Relaxed structures: LiZn2AlSe4

In LiZn2AlSe4, every Zn atom was replaced by Mg or Hg. Each began in the structure of LiZn2AlSe4, and the atoms and the lattice relaxed within its symmetry.

LiZn2AlSe4 (I-4), relaxed in r2SCAN+D3(BJ) (GPAW):
{"group": "I-4", "cell": {"a": 5.61, "c": 11.324}, "sites": [["Al", "2c", 0, 0.5, 0.25], ["Li", "2a", 0, 0, 0], ["Se", "8g", 0.243, 0.748, 0.373], ["Zn", "2b", 0, 0, 0.5], ["Zn", "2d", 0, 0.5, 0.75]]}

LiZn2AlSe4 (I-4), relaxed in HSE12+SOC (our DFT code):
{"group": "I-4", "cell": {"a": 5.658, "c": 11.43}, "sites": [["Al", "2c", 0, 0.5, 0.25], ["Li", "2a", 0, 0, 0], ["Se", "8g", 0.2415, 0.7459, 0.3723], ["Zn", "2b", 0, 0, 0.5], ["Zn", "2d", 0, 0.5, 0.75]]}

LiMg2AlSe4 (I-4), relaxed in HSE06 (our DFT code):
{"group": "I-4", "cell": {"a": 5.808, "c": 11.694}, "sites": [["Al", "2c", 0, 0.5, 0.25], ["Li", "2a", 0, 0, 0], ["Mg", "2b", 0, 0, 0.5], ["Mg", "2d", 0, 0.5, 0.75], ["Se", "8g", 0.2329, 0.2612, 0.1288]]}

LiMg2AlSe4 (I-4), relaxed in PBEsol (our DFT code):
{"group": "I-4", "cell": {"a": 5.788, "c": 11.647}, "sites": [["Al", "2c", 0, 0.5, 0.25], ["Li", "2a", 0, 0, 0], ["Mg", "2b", 0, 0, 0.5], ["Mg", "2d", 0, 0.5, 0.75], ["Se", "8g", 0.2318, 0.2594, 0.1279]]}

LiMg2AlSe4 (I-4), relaxed in HSE12+SOC (our DFT code):
{"group": "I-4", "cell": {"a": 5.801, "c": 11.679}, "sites": [["Al", "2c", 0, 0.5, 0.25], ["Li", "2a", 0, 0, 0], ["Mg", "2b", 0, 0, 0.5], ["Mg", "2d", 0, 0.5, 0.75], ["Se", "8g", 0.2329, 0.2613, 0.1288]]}

LiHg2AlSe4 (I-4), relaxed in HSE06 (our DFT code):
{"group": "I-4", "cell": {"a": 5.901, "c": 11.929}, "sites": [["Al", "2c", 0, 0.5, 0.25], ["Hg", "2b", 0, 0, 0.5], ["Hg", "2d", 0, 0.5, 0.75], ["Li", "2a", 0, 0, 0], ["Se", "8g", 0.2191, 0.2598, 0.1288]]}

LiHg2AlSe4 (I-4), relaxed in PBEsol (our DFT code):
{"group": "I-4", "cell": {"a": 5.857, "c": 11.883}, "sites": [["Al", "2c", 0, 0.5, 0.25], ["Hg", "2b", 0, 0, 0.5], ["Hg", "2d", 0, 0.5, 0.75], ["Li", "2a", 0, 0, 0], ["Se", "8g", 0.2192, 0.2576, 0.1279]]}

LiHg2AlSe4 (I-4), relaxed in r2SCAN+D3(BJ) (GPAW):
{"group": "I-4", "cell": {"a": 5.882, "c": 11.846}, "sites": [["Al", "2c", 0, 0.5, 0.25], ["Hg", "2b", 0, 0, 0.5], ["Hg", "2d", 0, 0.5, 0.75], ["Li", "2a", 0, 0, 0], ["Se", "8g", 0.2159, 0.2585, 0.1281]]}

LiHg2AlSe4 (I-4), relaxed in HSE12+SOC (our DFT code):
{"group": "I-4", "cell": {"a": 5.875, "c": 11.896}, "sites": [["Al", "2c", 0, 0.5, 0.25], ["Hg", "2b", 0, 0, 0.5], ["Hg", "2d", 0, 0.5, 0.75], ["Li", "2a", 0, 0, 0], ["Se", "8g", 0.2205, 0.2597, 0.1287]]}
